Relaxed structures: AuGa2

Biaxial strain was applied to AuGa2 in the (001) plane. Positive strain is tensile. The atoms and the rest of the lattice relaxed, so that the only stress is the imposed one.

AuGa2 (Fm-3m), relaxed in vdW-DF-C09 (SIESTA):
{"group": "Fm-3m", "cell": {"a": 6.159}, "sites": [["Au", "4a", 0, 0, 0], ["Ga", "8c", 0.25, 0.25, 0.25]]}

AuGa2 (Fm-3m), -1.5% biaxial strain in the (001) plane, relaxed in PBEsol (our DFT code):
{"group": "I4/mmm", "cell": {"a": 4.239, "c": 6.213}, "sites": [["Au", "2a", 0, 0, 0], ["Ga", "4d", 0, 0.5, 0.25]]}

AuGa2 (Fm-3m), -1.5% biaxial strain in the (001) plane, relaxed in r2SCAN (our DFT code):
{"group": "I4/mmm", "cell": {"a": 4.25, "c": 6.231}, "sites": [["Au", "2a", 0, 0, 0], ["Ga", "4d", 0, 0.5, 0.25]]}

AuGa2 (Fm-3m), -1.5% biaxial strain in the (001) plane, relaxed in vdW-DF-C09 (SIESTA):
{"group": "I4/mmm", "cell": {"a": 4.29, "c": 6.316}, "sites": [["Au", "2a", 0, 0, 0], ["Ga", "4d", 0, 0.5, 0.25]]}

AuGa2 (Fm-3m), +1.5% biaxial strain in the (001) plane, relaxed in PBEsol (our DFT code):
{"group": "I4/mmm", "cell": {"a": 4.368, "c": 5.967}, "sites": [["Au", "2a", 0, 0, 0], ["Ga", "4d", 0, 0.5, 0.25]]}

AuGa2 (Fm-3m), +1.5% biaxial strain in the (001) plane, relaxed in r2SCAN (our DFT code):
{"group": "I4/mmm", "cell": {"a": 4.379, "c": 5.982}, "sites": [["Au", "2a", 0, 0, 0], ["Ga", "4d", 0, 0.5, 0.25]]}

AuGa2 (Fm-3m), +1.5% biaxial strain in the (001) plane, relaxed in vdW-DF-C09 (SIESTA):
{"group": "I4/mmm", "cell": {"a": 4.421, "c": 6.023}, "sites": [["Au", "2a", 0, 0, 0], ["Ga", "4d", 0, 0.5, 0.25]]}

AuGa2 (Fm-3m), +3% biaxial strain in the (001) plane, relaxed in PBEsol (our DFT code):
{"group": "I4/mmm", "cell": {"a": 4.432, "c": 5.844}, "sites": [["Au", "2a", 0, 0, 0], ["Ga", "4d", 0, 0.5, 0.25]]}

AuGa2 (Fm-3m), +3% biaxial strain in the (001) plane, relaxed in r2SCAN (our DFT code):
{"group": "I4/mmm", "cell": {"a": 4.444, "c": 5.848}, "sites": [["Au", "2a", 0, 0, 0], ["Ga", "4d", 0, 0.5, 0.25]]}

AuGa2 (Fm-3m), +3% biaxial strain in the (001) plane, relaxed in vdW-DF-C09 (SIESTA):
{"group": "I4/mmm", "cell": {"a": 4.486, "c": 5.889}, "sites": [["Au", "2a", 0, 0, 0], ["Ga", "4d", 0, 0.5, 0.25]]}

AuGa2 (Fm-3m), +3% biaxial strain in the (001) plane, other dimensions held, relaxed in PBEsol (our DFT code):
{"group": "I4/mmm", "cell": {"a": 4.432, "c": 6.085}, "sites": [["Au", "2a", 0, 0, 0], ["Ga", "4d", 0, 0.5, 0.25]]}

AuGa2 (Fm-3m), +3% biaxial strain in the (001) plane, other dimensions held, relaxed in r2SCAN (our DFT code):
{"group": "I4/mmm", "cell": {"a": 4.444, "c": 6.102}, "sites": [["Au", "2a", 0, 0, 0], ["Ga", "4d", 0, 0.5, 0.25]]}

AuGa2 (Fm-3m), +3% biaxial strain in the (001) plane, other dimensions held, relaxed in vdW-DF-C09 (SIESTA):
{"group": "I4/mmm", "cell": {"a": 4.486, "c": 6.159}, "sites": [["Au", "2a", 0, 0, 0], ["Ga", "4d", 0, 0.5, 0.25]]}
